Relaxed structures: WMoS3Te

In WMoS3Te, every Mo atom was replaced by Ti, V or Re. Each began in the structure of WMoS3Te, and the atoms and the lattice relaxed within its symmetry.

WTiS3Te (P3m1), spin-polarized, relaxed in PBE+D3(BJ) (GPAW):
{"group": "P3m1", "cell": {"a": 3.315, "c": 12.109}, "sites": [["S", "1b", "1/3", "2/3", 0.1102], ["S", "1c", "2/3", "1/3", 0.6317], ["S", "1c", "2/3", "1/3", 0.8792], ["Te", "1b", "1/3", "2/3", 0.3911], ["Ti", "1b", "1/3", "2/3", 0.7567], ["W", "1c", "2/3", "1/3", 0.231]]}

WVS3Te (P3m1), held on the lattice of WMoS3Te, spin-polarized, relaxed in PBE+D3(BJ) (GPAW):
{"group": "P3m1", "cell": {"a": 3.233, "c": 12.449}, "sites": [["S", "1b", "1/3", "2/3", 0.1111], ["S", "1c", "2/3", "1/3", 0.6374], ["S", "1c", "2/3", "1/3", 0.8729], ["Te", "1b", "1/3", "2/3", 0.3908], ["V", "1b", "1/3", "2/3", 0.7556], ["W", "1c", "2/3", "1/3", 0.2322]]}
